Relaxed structures: MnFe3

In MnFe3, every Mn atom was replaced by Cr, Co or Ni. Each began in the structure of MnFe3, and the atoms and the lattice relaxed within its symmetry.

CrFe3 (R-3m), spin-polarized, relaxed in PBEsol (VASP):
{"group": "R-3m", "cell": {"a": 7.889, "c": 2.412}, "sites": [["Cr", "3a", 0, 0, 0], ["Fe", "9e", 0, 0.5, 0]]}

CoFe3 (R-3m), spin-polarized, relaxed in PBEsol (VASP):
{"group": "R-3m", "cell": {"a": 7.912, "c": 2.427}, "sites": [["Co", "3a", 0, 0, 0], ["Fe", "9e", 0, 0.5, 0]]}

NiFe3 (R-3m), spin-polarized, relaxed in PBEsol (VASP):
{"group": "R-3m", "cell": {"a": 7.939, "c": 2.424}, "sites": [["Fe", "9e", 0, 0.5, 0], ["Ni", "3a", 0, 0, 0]]}
